Relaxed structures: ZnGaAlS4

In ZnGaAlS4, one Zn atom in 5 was replaced by B or Bi. All runs used one cell of 35 atoms, in which the atoms and the lattice relaxed.

B substituting for Zn in ZnGaAlS4 (I-4), 1 in 5, relaxed in r2SCAN (VASP) (doubtful: two programs disagree under PBEsol):
{"group": "I-4", "cell": {"a": 11.616, "c": 10.517}, "sites": [["Al", "2b", 0, 0, 0.5], ["Al", "8g", 0.1011, 0.2926, 0.9933], ["B", "2a", 0, 0, 0], ["Ga", "2c", 0, 0.5, 0.25], ["Ga", "8g", 0.0955, 0.8034, 0.7521], ["S", "8g", 0.0414, 0.1323, 0.1087], ["S", "8g", 0.0434, 0.6468, 0.8696], ["S", "8g", 0.0568, 0.1444, 0.6286], ["S", "8g", 0.0642, 0.6508, 0.3711], ["S", "8g", 0.2467, 0.7483, 0.1329], ["Zn", "8g", 0.0944, 0.3026, 0.4991]]}

B substituting for Zn in ZnGaAlS4 (I-4), 1 in 5, relaxed in PBEsol (VASP) (doubtful: two programs disagree under PBEsol):
{"group": "I-4", "cell": {"a": 11.496, "c": 10.458}, "sites": [["Al", "2b", 0, 0, 0.5], ["Al", "8g", 0.1018, 0.2931, 0.9926], ["B", "2a", 0, 0, 0], ["Ga", "2c", 0, 0.5, 0.25], ["Ga", "8g", 0.0945, 0.8034, 0.7521], ["S", "8g", 0.0382, 0.1328, 0.1098], ["S", "8g", 0.0429, 0.643, 0.8673], ["S", "8g", 0.0611, 0.1438, 0.6308], ["S", "8g", 0.0644, 0.6545, 0.3691], ["S", "8g", 0.2436, 0.7478, 0.136], ["Zn", "8g", 0.0944, 0.3025, 0.4994]]}

Bi substituting for Zn in ZnGaAlS4 (I-4), 1 in 5, spin-polarized, relaxed in r2SCAN (VASP):
{"group": "I-4", "cell": {"a": 12.25, "c": 10.211}, "sites": [["Al", "2b", 0, 0, 0.5], ["Al", "8g", 0.1007, 0.3134, 0.9998], ["Bi", "2a", 0, 0, 0], ["Ga", "2c", 0, 0.5, 0.25], ["Ga", "8g", 0.1047, 0.8002, 0.7484], ["S", "8g", 0.042, 0.6485, 0.3765], ["S", "8g", 0.0447, 0.144, 0.6303], ["S", "8g", 0.0486, 0.6543, 0.8706], ["S", "8g", 0.0567, 0.1827, 0.1421], ["S", "8g", 0.2414, 0.2534, 0.8772], ["Zn", "8g", 0.1063, 0.2968, 0.5053]]}

Bi substituting for Zn in ZnGaAlS4 (I-4), 1 in 5, spin-polarized, relaxed in PBEsol (VASP):
{"group": "I-4", "cell": {"a": 12.123, "c": 10.162}, "sites": [["Al", "2b", 0, 0, 0.5], ["Al", "8g", 0.1002, 0.3135, 0.9996], ["Bi", "2a", 0, 0, 0], ["Ga", "2c", 0, 0.5, 0.25], ["Ga", "8g", 0.1042, 0.8005, 0.7484], ["S", "8g", 0.0421, 0.6517, 0.3744], ["S", "8g", 0.0482, 0.1437, 0.6326], ["S", "8g", 0.0492, 0.6511, 0.8683], ["S", "8g", 0.0528, 0.183, 0.1447], ["S", "8g", 0.2409, 0.2504, 0.875], ["Zn", "8g", 0.1067, 0.2961, 0.5051]]}
